Relaxed structures: NiFe

Films of NiFe with (11-20) faces were cut to different thicknesses. Each has the bulk's composition, and bare surfaces. The in-plane lattice was held at the bulk's, and all atoms relaxed.

The (11-20) surface of NiFe (P-6m2), 7.5 Å film, spin-polarized, relaxed in PBE (VASP):
12
Lattice="4.1283 0 0 0 4.3496 0 0 0 19.285" pbc="T T F"
Fe 2.064 0.725 6.551
Ni 0 2.175 6.582
Ni 0 0.013 7.711
Fe 2.064 2.866 7.73
Fe 2.064 0.721 9.003
Ni 0 2.199 9.026
Ni 0 0.024 10.259
Fe 2.064 2.896 10.282
Fe 2.064 0.691 11.555
Ni 0 2.188 11.574
Ni 0 0.001 12.703
Fe 2.064 2.9 12.734
